Relaxed structures from a DFT study of Si on Ga's site in GaP (F-43m)

They can include metastable forms and reference structures, such as a clean host or a free molecule. Learned potentials proposed many of the starting structures, and made any amorphous part.

A periodic cell (Ga26P27Si, charge +1), relaxed in r2SCAN:
54
Lattice="-8.178 0 8.178 0 8.178 8.178 -8.178 8.178 0" pbc="T T T"
Ga -2.728 2.732 0.026
Ga -5.448 5.452 0.028
Si -8.178 8.175 0.001
Ga -2.725 0.032 2.727
Ga -5.447 2.726 2.73
Ga -0.025 2.732 2.728
Ga -8.15 5.449 2.731
Ga -2.728 5.447 2.73
Ga -5.446 8.156 2.731
P -4.087 4.085 4.09
P -6.812 6.816 4.101
P -9.534 9.539 4.1
Ga -8.153 2.731 5.449
Ga -5.447 5.447 5.45
Ga -0.027 5.453 5.448
Ga -2.732 8.156 5.446
Ga -5.45 0.031 5.451
Ga -2.728 2.727 5.45
Ga -10.904 5.463 5.454
Ga -8.176 8.179 5.463
Ga -5.458 10.906 5.457
P -6.818 4.098 6.818
P -9.54 6.815 6.816
P -4.098 6.817 6.815
P -12.256 9.538 6.821
P -6.814 9.542 6.816
P -9.537 12.256 6.817
Ga -2.728 5.452 8.15
Ga -5.45 2.731 8.152
Ga -8.178 5.465 8.178
Ga -10.894 8.178 8.18
Ga -5.462 8.179 8.177
Ga -8.178 10.896 8.179
P -9.537 4.098 9.538
P -12.255 6.815 9.544
P -6.815 6.816 9.542
P -15.034 9.498 9.499
P -9.541 9.541 9.542
P -4.097 9.538 9.536
P -12.266 12.27 9.543
P -6.814 12.254 9.541
P -9.501 15.03 9.503
Ga -5.454 5.462 10.902
Ga -8.18 8.179 10.894
Ga -10.899 10.906 10.896
P -9.541 6.817 12.257
P -6.82 9.538 12.259
P -12.266 9.551 12.267
P -14.989 12.27 12.269
P -9.546 12.27 12.267
P -12.266 14.997 12.266
P -9.498 9.498 15.037
P -12.268 12.27 14.99
P -15.031 15.032 15.034

A periodic cell (Ga26P27Si, charge -1), relaxed in r2SCAN:
54
Lattice="-8.178 0 8.178 0 8.178 8.178 -8.178 8.178 0" pbc="T T T"
Ga -2.662 2.657 0.028
Si -7.966 7.907 0.21
Ga -5.487 2.799 2.688
Ga -8.22 5.497 2.722
P -4.106 4.13 4.074
P -6.831 6.846 4.082
P -9.578 9.567 4.088
Ga -5.471 5.483 5.446
Ga -8.201 8.208 5.442
Ga -8.151 2.655 5.518
Ga -2.722 2.789 5.451
Ga -2.658 8.163 5.519
P -6.808 4.096 6.821
P -9.544 6.828 6.813
P -4.102 6.825 6.83
P -12.263 9.572 6.777
P -6.827 9.557 6.816
P -9.534 12.333 6.822
Ga -13.633 5.494 8.138
Ga -5.452 2.733 8.177
Ga -8.178 5.461 8.176
Ga -2.749 5.482 8.22
Ga -10.913 8.21 8.154
Ga -5.464 8.197 8.188
Ga -8.184 10.941 8.173
P -9.532 4.096 9.547
P -12.269 6.844 9.524
P -6.811 6.813 9.548
P -14.997 9.554 9.532
P -9.54 9.558 9.531
P -6.846 12.354 9.511
P -4.119 9.575 9.553
P -12.26 12.254 9.554
P -9.644 15.065 9.602
Ga -8.176 2.733 10.906
Ga -10.91 5.479 10.886
Ga -13.622 8.191 10.91
Ga -8.168 8.2 10.895
Ga -2.814 8.191 10.938
Ga -10.89 10.909 10.928
Ga -13.622 13.629 10.912
P -6.801 9.579 12.236
P -9.525 6.822 12.254
P -12.223 9.531 12.31
P -9.523 12.236 12.316
P -14.977 12.256 12.28
P -12.26 14.982 12.274
Ga -5.415 8.197 13.543
Ga -8.134 5.488 13.615
Ga -13.605 10.906 13.646
Ga -10.896 13.611 13.636
P -14.926 15.074 14.9
P -12.218 12.238 15.011
P -9.369 9.371 15.17

A periodic cell (Ga26P27Si, charge -1, atomic moments summing to 0.7 μB), relaxed in r2SCAN:
54
Lattice="-8.178 0 8.178 0 8.178 8.178 -8.178 8.178 0" pbc="T T T"
Ga -2.702 2.703 0.017
Ga -5.462 2.748 2.719
Ga -8.2 5.475 2.725
Ga -5.467 8.172 2.711
P -4.09 4.106 4.086
P -6.823 6.819 4.085
P -9.549 9.556 4.086
Ga -13.601 8.174 5.426
Ga -8.187 8.192 5.445
Ga -8.164 2.702 5.482
Ga -2.717 2.751 5.455
Ga -5.453 5.463 5.452
Ga -2.703 8.158 5.476
P -6.812 4.092 6.815
P -9.545 6.82 6.81
P -4.092 6.815 6.823
P -6.819 9.548 6.818
P -12.267 9.564 6.803
P -9.538 12.312 6.818
Ga -5.462 2.721 8.179
Ga -13.631 5.472 8.159
Ga -8.18 5.456 8.175
Ga -2.726 5.474 8.201
Ga -10.911 8.196 8.165
Ga -5.451 8.188 8.182
Ga -8.184 10.927 8.172
Si -8.161 16.174 8.202
P -9.54 4.091 9.542
P -12.269 6.82 9.53
P -6.813 6.818 9.543
P -15.058 9.483 9.463
P -9.539 9.551 9.534
P -12.278 12.256 9.544
P -6.823 12.303 9.535
P -9.56 15.055 9.543
P -4.094 9.55 9.555
Ga -8.181 2.713 10.886
Ga -10.904 5.466 10.901
Ga -8.176 8.192 10.904
Ga -10.906 10.907 10.906
Ga -13.627 13.624 10.905
Ga -10.931 16.347 10.931
P -9.532 6.818 12.265
P -12.262 9.537 12.273
P -6.805 9.55 12.264
P -9.541 12.247 12.282
P -14.987 12.253 12.254
P -12.27 14.993 12.267
Ga -8.159 5.475 13.631
Ga -13.628 10.906 13.629
Ga -10.909 13.624 13.624
P -12.251 12.249 14.995
P -14.982 15.057 14.979
P -9.457 9.452 15.085

A periodic cell (Ga26P27Si, charge -1), relaxed in r2SCAN:
54
Lattice="-8.178 0 8.178 0 8.178 8.178 -8.178 8.178 0" pbc="T T T"
Ga -2.673 2.678 0.037
Si -8.06 7.998 0.113
Ga -5.462 2.805 2.712
Ga -8.212 5.503 2.727
Ga -2.795 0.016 2.78
P -4.078 4.139 4.092
P -6.822 6.847 4.096
P -9.563 9.577 4.102
Ga -5.391 0.015 5.38
Ga -8.135 2.681 5.5
Ga -2.703 2.792 5.47
Ga -10.893 5.445 5.458
Ga -5.457 5.482 5.456
Ga -8.187 8.214 5.455
Ga -2.68 8.168 5.5
P -6.801 4.104 6.829
P -9.534 6.829 6.818
P -4.094 6.834 6.835
P -12.247 9.577 6.79
P -6.812 9.567 6.827
P -9.52 12.347 6.838
Ga -13.626 5.503 8.143
Ga -5.446 2.728 8.175
Ga -8.166 5.47 8.185
Ga -2.729 5.502 8.227
Ga -10.891 8.216 8.165
Ga -5.445 8.211 8.201
Ga -8.16 10.958 8.186
P -12.25 6.847 9.529
P -15.009 9.53 9.512
P -9.52 9.572 9.538
P -6.822 12.363 9.531
P -9.522 4.102 9.55
P -6.802 6.83 9.553
P -4.102 9.586 9.572
P -12.249 12.269 9.557
P -9.613 15.105 9.603
Ga -10.888 5.485 10.898
Ga -13.62 8.182 10.909
Ga -8.149 8.217 10.907
Ga -16.352 10.903 10.904
Ga -10.884 10.915 10.925
Ga -13.616 13.637 10.911
P -9.513 6.84 12.264
P -12.236 9.543 12.298
P -6.777 9.587 12.251
P -14.975 12.272 12.279
P -9.521 12.257 12.306
P -12.252 14.989 12.273
Ga -13.608 10.92 13.647
Ga -16.305 13.679 13.632
P -14.928 15.115 14.927
P -12.222 12.258 15.012
P -9.405 9.427 15.122

A periodic cell (Ga26P27Si, charge -1), relaxed in r2SCAN:
54
Lattice="-8.178 0 8.178 0 8.178 8.178 -8.178 8.178 0" pbc="T T T"
Si -7.535 7.519 0.641
Ga -8.184 5.471 2.735
P -4.107 4.128 4.073
P -6.828 6.847 4.097
P -9.562 9.566 4.083
Ga -2.741 2.77 5.44
Ga -5.463 5.493 5.457
Ga -8.192 8.205 5.453
P -6.831 4.106 6.794
P -9.552 6.831 6.808
P -4.081 6.857 6.805
P -12.277 9.566 6.796
P -6.818 9.568 6.809
P -9.545 12.299 6.814
Ga -5.472 2.757 8.154
Ga -13.618 5.465 8.173
Ga -8.184 5.464 8.172
Ga -2.743 5.49 8.178
Ga -10.907 8.205 8.168
Ga -5.451 8.204 8.176
Ga -8.181 10.925 8.179
P -9.562 4.107 9.525
P -12.262 6.846 9.532
P -6.823 6.835 9.534
P -14.988 9.564 9.547
P -9.551 9.567 9.542
P -4.091 9.593 9.513
P -12.274 12.275 9.536
P -6.825 12.294 9.533
P -9.58 15.012 9.59
Ga -8.203 2.756 10.886
Ga -10.9 5.491 10.894
Ga -5.465 5.465 10.896
Ga -13.616 8.207 10.92
Ga -8.182 8.204 10.907
Ga -2.779 8.222 10.896
Ga -10.911 10.931 10.928
Ga -5.471 10.93 10.885
P -9.553 6.856 12.276
P -12.242 9.551 12.291
P -6.845 9.596 12.265
P -15 12.272 12.266
P -9.536 12.267 12.29
P -12.28 15.011 12.256
Ga -8.181 5.49 13.616
Ga -5.463 8.223 13.577
Ga -13.607 10.927 13.626
Ga -10.913 13.628 13.62
Ga -10.828 8.277 13.708
Ga -8.258 10.866 13.702
P -12.242 12.266 14.997
P -14.94 15.007 14.955
P -9.391 9.426 15.147
Ga -10.834 10.865 16.278

A periodic cell (Ga63P64Si, charge +1), relaxed in r2SCAN:
128
Lattice="-10.904 0 10.904 0 10.904 10.904 -10.904 10.904 0" pbc="T T T"
Si 0 0 0
Ga -2.727 2.728 0.025
Ga -5.453 5.452 0.009
Ga -8.177 8.177 0.025
Ga -2.727 0.026 2.727
Ga -5.456 2.73 2.731
Ga -0.025 2.728 2.727
Ga -8.174 5.448 2.73
Ga -2.731 5.456 2.731
Ga -10.878 8.177 2.727
Ga -5.448 8.173 2.73
Ga -8.176 10.879 2.728
P -4.089 4.088 4.089
P -6.815 6.814 4.089
P -9.541 9.542 4.097
P -12.265 12.265 4.098
Ga -8.173 2.73 5.448
Ga -2.73 8.173 5.448
Ga -5.452 0.007 5.452
Ga -2.731 2.73 5.456
Ga -10.895 5.453 5.451
Ga -5.452 5.452 5.452
Ga -0.009 5.452 5.453
Ga -13.629 8.18 5.454
Ga -8.174 8.173 5.456
Ga -10.903 10.904 5.465
Ga -5.452 10.893 5.452
Ga -8.179 13.63 5.454
P -6.815 4.088 6.815
P -9.541 6.817 6.818
P -4.089 6.814 6.815
P -12.268 9.539 6.816
P -6.818 9.54 6.819
P -14.99 12.266 6.818
P -9.538 12.269 6.816
P -12.267 14.988 6.818
Ga -8.177 0.026 8.176
Ga -10.879 2.728 8.176
Ga -5.448 2.73 8.173
Ga -2.731 5.448 8.173
Ga -13.629 5.455 8.178
Ga -8.173 5.456 8.174
Ga -16.354 8.18 8.179
Ga -10.903 8.18 8.18
Ga -5.456 8.173 8.174
Ga -0.026 8.177 8.176
Ga -13.628 10.904 8.18
Ga -8.18 10.903 8.18
Ga -2.728 10.879 8.176
Ga -10.904 13.628 8.181
Ga -5.455 13.63 8.178
Ga -8.179 16.354 8.178
P -9.543 4.097 9.542
P -12.269 6.816 9.539
P -6.818 6.817 9.541
P -14.992 9.538 9.54
P -9.541 9.541 9.541
P -4.097 9.542 9.541
P -17.71 12.265 9.543
P -12.266 12.266 9.541
P -6.816 12.269 9.538
P -14.99 14.988 9.541
P -9.538 14.992 9.539
P -12.266 17.71 9.542
Ga -8.177 2.728 10.879
Ga -10.904 5.465 10.904
Ga -5.451 5.452 10.895
Ga -13.628 8.18 10.904
Ga -8.18 8.18 10.903
Ga -2.727 8.177 10.878
Ga -16.343 10.904 10.904
Ga -10.904 10.904 10.904
Ga -5.465 10.904 10.903
Ga -13.627 13.628 10.904
Ga -8.181 13.628 10.904
Ga -10.904 16.344 10.904
P -20.487 12.224 12.224
P -12.225 20.487 12.225
P -12.265 4.097 12.265
P -14.99 6.817 12.267
P -9.539 6.816 12.269
P -17.71 9.542 12.267
P -12.266 9.541 12.267
P -6.816 9.539 12.269
P -14.992 12.269 12.27
P -9.541 12.266 12.267
P -4.097 12.265 12.265
P -17.726 14.985 12.268
P -12.269 14.992 12.269
P -6.818 14.989 12.267
P -14.983 17.728 12.268
P -9.542 17.71 12.266
Ga -8.179 5.455 13.629
Ga -10.905 8.18 13.627
Ga -5.454 8.18 13.629
Ga -13.628 10.904 13.627
Ga -8.18 10.905 13.628
Ga -16.354 13.63 13.629
Ga -10.904 13.628 13.627
Ga -13.629 16.354 13.629
P -12.267 6.817 14.99
P -14.989 9.54 14.99
P -9.539 9.539 14.992
P -17.727 12.268 14.985
P -12.27 12.269 14.992
P -6.817 12.266 14.99
P -20.444 14.985 14.985
P -14.994 14.994 14.994
P -9.54 14.989 14.99
P -17.718 17.718 14.994
P -12.268 17.728 14.983
P -14.984 20.444 14.984
Ga -10.905 10.904 16.343
Ga -8.179 8.18 16.354
Ga -13.629 13.63 16.353
Ga -16.356 16.358 16.356
P -12.267 9.542 17.71
P -14.985 12.268 17.727
P -9.543 12.266 17.71
P -17.718 14.994 17.717
P -12.268 14.985 17.726
P -20.444 17.728 17.728
P -14.994 17.718 17.718
P -17.727 20.444 17.728
P -14.985 14.985 20.444
P -17.728 17.728 20.444
P -12.224 12.223 20.488
P -20.487 20.487 20.487

A periodic cell (Ga63P64Si, charge -1), relaxed in r2SCAN:
128
Lattice="-10.904 0 10.904 0 10.904 10.904 -10.904 10.904 0" pbc="T T T"
Ga -2.7 2.675 0.039
Si -10.823 10.794 0.079
Ga -5.46 2.73 2.737
Ga -0.014 2.717 2.715
Ga -2.73 5.451 2.732
Ga -5.455 8.177 2.723
Ga -8.184 10.886 2.721
P -4.089 4.09 4.094
P -6.822 6.815 4.085
P -9.551 9.544 4.085
P -12.287 12.261 4.083
Ga -8.17 2.729 5.446
Ga -8.183 8.178 5.45
Ga -5.453 5.452 5.452
Ga -2.724 8.171 5.453
Ga -16.336 10.88 5.472
Ga -10.914 10.907 5.452
Ga -5.445 10.902 5.46
Ga -13.632 13.628 5.458
Ga -8.178 13.629 5.457
Ga -10.891 16.342 5.466
P -6.812 4.09 6.816
P -9.541 6.813 6.816
P -4.091 6.815 6.816
P -12.27 9.541 6.817
P -6.815 9.538 6.816
P -14.99 12.271 6.819
P -9.546 12.268 6.817
P -12.27 14.998 6.82
Ga -10.866 2.677 8.209
Ga -8.173 5.451 8.175
Ga -2.724 5.458 8.182
Ga -16.347 8.173 8.174
Ga -10.904 8.178 8.176
Ga -5.453 8.17 8.182
Ga -13.634 10.905 8.175
Ga -8.18 10.903 8.177
Ga -2.695 10.879 8.212
Ga -16.351 13.629 8.177
Ga -10.908 13.632 8.179
Ga -5.444 13.629 8.184
Ga -8.173 16.356 8.183
P -9.539 4.094 9.542
P -12.268 6.814 9.542
P -14.991 9.542 9.54
P -9.539 9.538 9.543
P -4.096 9.54 9.548
P -17.727 12.262 9.523
P -12.266 12.264 9.543
P -6.819 12.269 9.543
P -14.99 14.998 9.539
P -9.543 14.996 9.541
P -12.265 17.738 9.548
P -6.81 6.807 9.552
Ga -8.19 2.72 10.891
Ga -10.901 5.455 10.908
Ga -13.633 8.179 10.905
Ga -8.175 8.176 10.909
Ga -2.739 8.191 10.918
Ga -16.358 10.907 10.895
Ga -10.901 10.903 10.908
Ga -5.456 10.904 10.911
Ga -13.631 13.633 10.9
Ga -8.182 13.634 10.908
Ga -16.341 16.343 10.92
Ga -5.444 16.347 10.902
Ga -10.905 16.36 10.905
P -20.469 12.242 12.237
P -12.267 4.092 12.269
P -14.992 6.814 12.268
P -9.538 6.813 12.271
P -17.724 9.542 12.259
P -12.266 9.538 12.27
P -6.813 9.54 12.272
P -14.992 12.267 12.262
P -9.537 12.265 12.273
P -4.113 12.273 12.281
P -17.727 14.977 12.264
P -12.269 14.995 12.267
P -6.82 15 12.27
P -14.983 17.724 12.276
P -9.554 17.749 12.256
P -12.298 20.506 12.271
Ga -10.9 8.175 13.635
Ga -13.633 10.903 13.629
Ga -8.171 10.905 13.638
Ga -2.788 10.891 13.646
Ga -16.351 13.628 13.63
Ga -10.901 13.634 13.628
Ga -19.086 16.341 13.627
Ga -13.627 16.355 13.636
Ga -8.195 16.369 13.615
Ga -16.352 19.082 13.634
Ga -10.917 19.104 13.612
P -12.257 6.808 14.999
P -14.992 9.537 14.994
P -9.537 9.54 14.996
P -17.722 12.27 14.991
P -12.266 12.268 14.991
P -6.805 12.259 15.005
P -20.449 14.976 14.985
P -14.99 14.991 14.998
P -9.54 14.999 14.99
P -17.725 17.715 14.99
P -12.273 17.729 14.994
P -15.003 20.438 15.009
Ga -10.898 10.904 16.353
Ga -13.625 13.629 16.365
Ga -10.908 16.347 16.364
Ga -16.358 16.357 16.354
Ga -19.08 19.082 16.361
Ga -13.637 19.075 16.366
P -12.26 9.539 17.715
P -14.968 12.259 17.745
P -9.531 12.274 17.699
P -17.715 14.992 17.723
P -12.252 14.963 17.749
P -20.438 17.724 17.731
P -14.991 17.708 17.724
P -17.703 20.439 17.71
Ga -8.166 10.892 19.023
Ga -10.894 8.189 19.076
Ga -13.629 16.34 19.086
P -17.718 17.729 20.442
P -20.442 20.51 20.42
P -14.965 14.962 20.463
P -12.163 12.163 20.55
Ga -19.102 19.103 21.797

A periodic cell (Ga63P64Si, atomic moments summing to 0.3 μB), relaxed in r2SCAN:
128
Lattice="-10.904 0 10.904 0 10.904 10.904 -10.904 10.904 0" pbc="T T T"
Ga -2.714 2.696 0.033
Ga -8.184 8.186 0.002
Ga -5.456 2.726 2.731
Ga -0.027 2.706 2.717
Ga -2.73 5.451 2.73
Ga -10.903 8.187 2.72
Ga -5.45 8.174 2.727
Ga -8.181 10.881 2.723
P -4.09 4.089 4.091
P -6.817 6.814 4.087
P -9.544 9.538 4.092
P -12.279 12.261 4.094
Ga -8.174 2.726 5.448
Ga -2.73 2.727 5.457
Ga -5.452 5.454 5.452
Ga -8.177 8.174 5.454
Ga -2.727 8.173 5.45
Ga -10.908 10.904 5.454
Ga -5.45 10.9 5.455
Ga -8.18 13.627 5.452
Ga -10.902 16.35 5.453
P -6.813 4.089 6.814
P -9.541 6.812 6.815
P -4.087 6.814 6.817
P -12.268 9.539 6.816
P -6.814 9.539 6.816
P -14.993 12.267 6.815
P -9.541 12.265 6.816
P -12.266 14.995 6.819
Ga -10.871 2.696 8.191
Ga -5.447 2.727 8.175
Ga -8.174 5.452 8.174
Ga -10.904 8.176 8.178
Ga -5.454 8.173 8.178
Ga -13.631 10.905 8.177
Ga -8.179 10.901 8.179
Ga -2.715 10.879 8.19
Ga -10.904 13.63 8.179
Ga -5.449 13.627 8.182
Ga -13.626 16.358 8.181
Ga -8.177 16.354 8.179
P -9.54 4.089 9.54
P -12.267 6.812 9.541
P -6.814 6.811 9.543
P -14.992 9.539 9.541
P -9.542 9.539 9.542
P -4.094 9.538 9.544
P -17.715 12.261 9.53
P -12.266 12.268 9.542
P -6.816 12.265 9.542
P -14.99 14.995 9.542
P -9.541 14.994 9.542
P -12.262 17.729 9.546
Ga -8.188 2.706 10.877
Ga -10.904 5.452 10.904
Ga -13.63 8.176 10.905
Ga -8.178 8.176 10.904
Ga -2.726 8.185 10.903
Ga -16.354 10.904 10.9
Ga -10.903 10.904 10.905
Ga -5.456 10.903 10.908
Ga -13.629 13.63 10.904
Ga -8.179 13.631 10.905
Ga -16.355 16.35 10.906
Ga -10.903 16.357 10.905
Ga -5.449 16.35 10.904
Si -10.882 21.739 10.924
P -20.491 12.212 12.219
P -12.267 4.089 12.268
P -14.993 6.812 12.267
P -9.541 6.812 12.267
P -17.716 9.538 12.264
P -12.266 9.539 12.267
P -6.816 9.538 12.269
P -14.992 12.265 12.267
P -9.54 12.268 12.268
P -4.098 12.263 12.278
P -17.731 14.974 12.262
P -12.266 14.994 12.267
P -6.817 14.995 12.267
P -14.985 17.723 12.27
P -9.545 17.73 12.263
P -12.267 20.506 12.261
Ga -10.904 8.175 13.631
Ga -13.629 10.901 13.629
Ga -8.176 10.906 13.632
Ga -16.356 13.627 13.628
Ga -10.903 13.631 13.63
Ga -19.086 16.345 13.626
Ga -13.629 16.354 13.632
Ga -8.182 16.359 13.626
Ga -16.357 19.08 13.633
Ga -2.759 10.894 13.655
P -12.265 6.811 14.994
P -14.992 9.539 14.994
P -9.539 9.538 14.992
P -17.726 12.264 14.986
P -12.267 12.265 14.992
P -6.811 12.266 14.997
P -20.45 14.974 14.981
P -14.992 14.988 14.995
P -9.541 14.995 14.991
P -17.722 17.71 14.991
P -12.268 17.724 14.987
P -15.004 20.437 15.006
Ga -10.9 10.903 16.352
Ga -13.626 13.627 16.359
Ga -16.355 16.354 16.357
Ga -10.904 16.35 16.36
Ga -19.079 19.08 16.355
Ga -13.633 19.078 16.359
Ga -16.352 21.794 16.36
P -12.264 9.538 17.715
P -14.979 12.262 17.733
P -9.53 12.263 17.71
P -17.718 14.988 17.72
P -12.258 14.969 17.736
P -20.442 17.723 17.727
P -14.989 17.709 17.723
P -17.706 20.437 17.708
Ga -8.154 10.894 19.049
Ga -10.905 8.185 19.083
Ga -13.626 16.343 19.086
Ga -16.352 19.078 19.079
P -17.724 17.724 20.444
P -20.45 20.507 20.447
P -12.2 12.193 20.512
P -14.976 14.969 20.454

A periodic cell (Ga26P27Si, charge +1), relaxed in HSE06:
54
Lattice="-8.178 0 8.178 0 8.178 8.178 -8.178 8.178 0" pbc="T T T"
Ga -2.728 2.732 0.026
Ga -5.448 5.452 0.028
Si -8.178 8.175 0.001
Ga -2.725 0.032 2.727
Ga -5.447 2.726 2.73
Ga -0.025 2.732 2.728
Ga -8.15 5.449 2.731
Ga -2.728 5.447 2.73
Ga -5.446 8.156 2.731
P -4.087 4.085 4.09
P -6.812 6.816 4.101
P -9.534 9.539 4.1
Ga -8.153 2.731 5.449
Ga -5.447 5.447 5.45
Ga -0.027 5.453 5.448
Ga -2.732 8.156 5.446
Ga -5.45 0.031 5.451
Ga -2.728 2.727 5.45
Ga -10.904 5.463 5.454
Ga -8.176 8.179 5.463
Ga -5.458 10.906 5.457
P -6.818 4.098 6.818
P -9.54 6.815 6.816
P -4.098 6.817 6.815
P -12.256 9.538 6.821
P -6.814 9.542 6.816
P -9.537 12.256 6.817
Ga -2.728 5.452 8.15
Ga -5.45 2.731 8.152
Ga -8.178 5.465 8.178
Ga -10.894 8.178 8.18
Ga -5.462 8.179 8.177
Ga -8.178 10.896 8.179
P -9.537 4.098 9.538
P -12.255 6.815 9.544
P -6.815 6.816 9.542
P -15.034 9.498 9.499
P -9.541 9.541 9.542
P -4.097 9.538 9.536
P -12.266 12.27 9.543
P -6.814 12.254 9.541
P -9.501 15.03 9.503
Ga -5.454 5.462 10.902
Ga -8.18 8.179 10.894
Ga -10.899 10.906 10.896
P -9.541 6.817 12.257
P -6.82 9.538 12.259
P -12.266 9.551 12.267
P -14.989 12.27 12.269
P -9.546 12.27 12.267
P -12.266 14.997 12.266
P -9.498 9.498 15.037
P -12.268 12.27 14.99
P -15.031 15.032 15.034

A periodic cell (Ga26P27Si, net moment 1 μB), relaxed in HSE06:
54
Lattice="-8.178 0 8.178 0 8.178 8.178 -8.178 8.178 0" pbc="T T T"
Ga -2.715 2.702 0.029
Ga -5.459 2.746 2.72
Ga -0.026 2.709 2.719
Ga -8.189 5.469 2.72
Ga -5.455 8.158 2.722
P -4.089 4.096 4.089
P -6.824 6.818 4.094
P -9.558 9.545 4.094
Ga -5.452 5.458 5.45
Ga -8.149 2.703 5.463
Ga -2.72 2.745 5.457
Ga -8.188 8.189 5.452
Ga -2.717 8.155 5.463
Ga -5.453 10.907 5.456
P -6.815 4.094 6.816
P -9.544 6.815 6.811
P -4.096 6.817 6.825
P -12.261 9.545 6.797
P -6.818 9.545 6.817
P -9.535 12.294 6.821
Ga -5.458 2.709 8.15
Ga -13.634 5.469 8.167
Ga -8.179 5.462 8.176
Ga -2.725 5.47 8.19
Ga -10.903 8.189 8.167
Ga -5.455 8.189 8.188
Ga -8.179 10.917 8.178
Si -8.161 16.259 8.194
P -9.54 4.094 9.541
P -12.261 6.819 9.532
P -6.813 6.814 9.543
P -15.046 9.483 9.486
P -9.539 9.545 9.538
P -12.274 12.261 9.54
P -6.821 12.293 9.534
P -4.097 9.546 9.557
P -9.557 15.073 9.553
Ga -10.906 5.457 10.904
Ga -8.168 8.189 10.901
Ga -10.901 10.908 10.902
Ga -13.627 13.632 10.908
Ga -10.94 16.348 10.934
P -9.532 6.818 12.261
P -12.263 9.54 12.271
P -6.799 9.546 12.26
P -14.994 12.26 12.261
P -9.537 12.258 12.278
P -12.267 14.986 12.266
Ga -8.167 5.471 13.632
Ga -10.909 13.629 13.625
Ga -13.599 16.348 13.594
P -12.255 12.258 14.997
P -14.98 15.074 14.979
P -9.472 9.468 15.063

A periodic cell (Ga26P27Si, charge -1), relaxed in HSE06:
54
Lattice="-8.178 0 8.178 0 8.178 8.178 -8.178 8.178 0" pbc="T T T"
Ga -2.651 2.645 0.018
Si -7.969 7.897 0.208
Ga -5.485 2.799 2.699
P -4.09 4.123 4.082
P -6.842 6.843 4.08
P -9.566 9.565 4.082
Ga -5.467 5.483 5.439
Ga -8.159 2.65 5.526
Ga -2.718 2.768 5.459
Ga -8.197 8.211 5.45
Ga -2.657 8.175 5.526
P -6.816 4.107 6.811
P -9.546 6.819 6.809
P -4.095 6.821 6.823
P -12.27 9.565 6.79
P -6.819 9.568 6.817
P -9.541 12.338 6.818
Ga -5.46 2.741 8.172
Ga -8.177 5.466 8.181
Ga -2.746 5.488 8.228
Ga -10.904 8.21 8.159
Ga -5.455 8.2 8.181
Ga -8.187 10.947 8.168
P -9.545 4.102 9.542
P -12.273 6.843 9.517
P -6.806 6.823 9.548
P -14.999 9.552 9.523
P -9.539 9.568 9.537
P -6.842 12.349 9.51
P -4.122 9.585 9.55
P -12.257 12.249 9.552
P -9.656 15.079 9.618
Ga -8.179 2.735 10.891
Ga -10.911 5.487 10.891
Ga -13.629 8.188 10.906
Ga -8.174 8.199 10.899
Ga -2.827 8.196 10.946
Ga -10.891 10.912 10.94
Ga -13.628 13.616 10.908
Ga -8.225 13.675 10.889
P -6.81 9.582 12.238
P -9.53 6.826 12.269
P -12.228 9.522 12.306
P -14.984 12.248 12.281
P -9.507 12.238 12.315
P -12.265 14.966 12.267
Ga -5.407 8.199 13.53
Ga -8.127 5.491 13.62
Ga -13.594 10.911 13.644
Ga -10.901 13.599 13.634
P -14.913 15.089 14.888
P -12.217 12.235 15.029
P -9.354 9.353 15.177
Ga -13.641 13.676 16.309

A periodic cell (Ga26P27Si, charge -1), relaxed in HSE06:
54
Lattice="-8.178 0 8.178 0 8.178 8.178 -8.178 8.178 0" pbc="T T T"
Ga -2.695 2.701 0.014
Ga -5.463 2.749 2.719
Ga -8.194 5.48 2.723
Ga -5.473 8.17 2.704
P -4.09 4.104 4.088
P -6.826 6.827 4.091
P -9.547 9.559 4.086
Ga -13.598 8.174 5.426
Ga -8.165 2.703 5.487
Ga -2.714 2.752 5.458
Ga -5.453 5.468 5.45
Ga -8.189 8.198 5.452
Ga -2.699 8.151 5.484
P -6.809 4.095 6.812
P -9.548 6.814 6.807
P -4.101 6.821 6.829
P -12.265 9.564 6.805
P -6.812 9.558 6.811
P -9.531 12.309 6.822
Ga -5.468 2.719 8.179
Ga -13.631 5.48 8.164
Ga -8.181 5.452 8.173
Ga -2.725 5.477 8.194
Ga -10.904 8.199 8.164
Ga -5.458 8.194 8.187
Ga -8.183 10.921 8.175
Si -8.165 16.166 8.2
P -9.543 4.095 9.544
P -12.261 6.828 9.529
P -6.811 6.81 9.544
P -15.062 9.479 9.458
P -9.547 9.559 9.543
P -12.276 12.254 9.536
P -6.824 12.302 9.531
P -9.565 15.05 9.546
P -4.094 9.554 9.552
Ga -8.178 2.713 10.878
Ga -10.906 5.469 10.903
Ga -8.17 8.198 10.897
Ga -10.916 10.91 10.916
Ga -13.628 13.61 10.907
Ga -10.932 16.349 10.932
P -9.53 6.828 12.254
P -12.258 9.515 12.273
P -6.806 9.553 12.266
P -9.533 12.248 12.277
P -14.998 12.25 12.262
P -12.269 14.985 12.267
Ga -8.168 5.484 13.63
Ga -13.616 10.905 13.619
Ga -10.911 13.611 13.626
P -12.258 12.246 15.006
P -14.981 15.054 14.975
P -9.452 9.448 15.085
